Relaxed structures: Ir2CuAl4

In Ir2CuAl4, every Ir atom was replaced by Co, Ru or Pt. Each began in the structure of Ir2CuAl4, and the atoms and the lattice relaxed within its symmetry.

Ir2CuAl4 (R-3m), relaxed in GAM (VASP):
{"group": "R-3m", "cell": {"a": 4.251, "c": 19.908}, "sites": [["Al", "6c", 0, 0, 0.1306], ["Al", "6c", 0, 0, 0.3898], ["Cu", "3a", 0, 0, 0], ["Ir", "6c", 0, 0, 0.2579]]}

Co2CuAl4 (R-3m), relaxed in GAM (VASP) (doubtful: it relaxed to a cell whose proportions differ from the given one's by over 8%):
{"group": "R-3m", "cell": {"a": 4.15, "c": 18.096}, "sites": [["Al", "6c", 0, 0, 0.1364], ["Al", "6c", 0, 0, 0.4077], ["Co", "6c", 0, 0, 0.2698], ["Cu", "3a", 0, 0, 0]]}

Ru2CuAl4 (R-3m), relaxed in PBEsol (VASP):
{"group": "R-3m", "cell": {"a": 4.229, "c": 19.166}, "sites": [["Al", "6c", 0, 0, 0.1331], ["Al", "6c", 0, 0, 0.3987], ["Cu", "3a", 0, 0, 0], ["Ru", "6c", 0, 0, 0.2652]]}

Ru2CuAl4 (R-3m), relaxed in GAM (VASP):
{"group": "R-3m", "cell": {"a": 4.283, "c": 18.387}, "sites": [["Al", "6c", 0, 0, 0.136], ["Al", "6c", 0, 0, 0.415], ["Cu", "3a", 0, 0, 0], ["Ru", "6c", 0, 0, 0.2743]]}

Pt2CuAl4 (R-3m), relaxed in PBEsol (VASP):
{"group": "R-3m", "cell": {"a": 4.219, "c": 20.514}, "sites": [["Al", "6c", 0, 0, 0.1285], ["Al", "6c", 0, 0, 0.3802], ["Cu", "3a", 0, 0, 0], ["Pt", "6c", 0, 0, 0.2514]]}

Pt2CuAl4 (R-3m), relaxed in GAM (VASP):
{"group": "R-3m", "cell": {"a": 4.262, "c": 20.734}, "sites": [["Al", "6c", 0, 0, 0.1279], ["Al", "6c", 0, 0, 0.3793], ["Cu", "3a", 0, 0, 0], ["Pt", "6c", 0, 0, 0.2511]]}

Co2CuAl4 (R-3m), held on the lattice of Ir2CuAl4, relaxed in r2SCAN (VASP):
{"group": "R-3m", "cell": {"a": 4.212, "c": 19.966}, "sites": [["Al", "6c", 0, 0, 0.1312], ["Al", "6c", 0, 0, 0.3868], ["Co", "6c", 0, 0, 0.2574], ["Cu", "3a", 0, 0, 0]]}

Co2CuAl4 (R-3m), held on the lattice of Ir2CuAl4, relaxed in PBEsol (VASP):
{"group": "R-3m", "cell": {"a": 4.209, "c": 19.947}, "sites": [["Al", "6c", 0, 0, 0.1312], ["Al", "6c", 0, 0, 0.3866], ["Co", "6c", 0, 0, 0.2573], ["Cu", "3a", 0, 0, 0]]}

Co2CuAl4 (R-3m), held on the lattice of Ir2CuAl4, relaxed in GAM (VASP):
{"group": "R-3m", "cell": {"a": 4.251, "c": 19.911}, "sites": [["Al", "6c", 0, 0, 0.1328], ["Al", "6c", 0, 0, 0.3926], ["Co", "6c", 0, 0, 0.2612], ["Cu", "3a", 0, 0, 0]]}
